Trigonal Ga5SbN3P3 from first principles

Ga5SbN3P3 was derived from Ga5AlN3P3 (P3m1; itself made from GaN by substitution) by replacing Al by Sb.

We optimised the atoms and lattice with plane-wave PBE in VASP, keeping the symmetry. For comparison we relaxed it with the machine-learned potential SevenNet-0.

Computing times, on virtual CPUs of a shared server
Method | k-points | One run
PBE (VASP) | 11×11×2 | 3.4 min on 2 CPUs
r2SCAN (VASP) | 11×11×2 | 5.5 min on 12 CPUs
SevenNet-0 | n/a | under 1 s on 1 CPU
One run is the wall time to compute the 12-atom cell from scratch, at fixed geometry with those k-points, plus any analysis of its bands, orbitals and charges, which differs between methods.

A machine-learned potential finds that this structure, once disturbed, distorts and gains at least 50 meV per atom. The density of states is a broadened average over interpolated bands, and can be 20% or more from the value at the Fermi level itself. The formation energy's elemental references include orthorhombic P.

The crystal is trigonal (P3m1). Its primitive cell in POSCAR format:
Ga5SbN3P3
1.0
3.7355 0 0
-1.8677 -3.235 0
0 0 -17.4276
N Sb P Ga
3 1 3 5
Direct
0.6667 0.3333 0.8868
0.3333 0.6667 0.3683
0.3333 0.6667 0.0339
0.6667 0.3333 0.0095
0.3333 0.6667 0.7191
0.6667 0.3333 0.5331
0.6667 0.3333 0.2007
0.3333 0.6667 0.8555
0.6667 0.3333 0.6692
0.3333 0.6667 0.4818
0.6667 0.3333 0.3399
0.3333 0.6667 0.1522

Property | Method and value
Formation energy (eV/atom) | PBE gives −0.010, SevenNet-0 gives −0.028
Volume per atom (Å³) | PBE gives 17.55, SevenNet-0 gives 17.66
Density of states within 0.4 eV of E_F (states/eV per atom) | PBE gives 0.11

It has no band gap in PBE.

At 0 K, SevenNet-0 finds it unstable, with imaginary vibration at the zone centre (down to 52i cm⁻¹).